Relaxed structures: HfTa

In HfTa, every Hf atom was replaced by Sc, Ti, Mn or Nb. Each began in the structure of HfTa, and the atoms and the lattice relaxed within its symmetry.

ScTa (P4/mmm), relaxed in PBEsol (VASP):
{"group": "P4/mmm", "cell": {"a": 2.852, "c": 4.786}, "sites": [["Sc", "1d", 0.5, 0.5, 0.5], ["Ta", "1a", 0, 0, 0]]}

MnTa (Cmmm), spin-polarized, relaxed in PBEsol (VASP):
{"group": "Cmmm", "cell": {"a": 3.129, "b": 4.535, "c": 3.994}, "sites": [["Mn", "2c", 0, 0.5, 0.5], ["Ta", "2a", 0, 0, 0]]}

TiTa (Cmmm), held on the lattice of HfTa, relaxed in PBEsol (VASP):
{"group": "Cmmm", "cell": {"a": 3.351, "b": 4.762, "c": 4.81}, "sites": [["Ta", "2a", 0, 0, 0], ["Ti", "2c", 0, 0.5, 0.5]]}
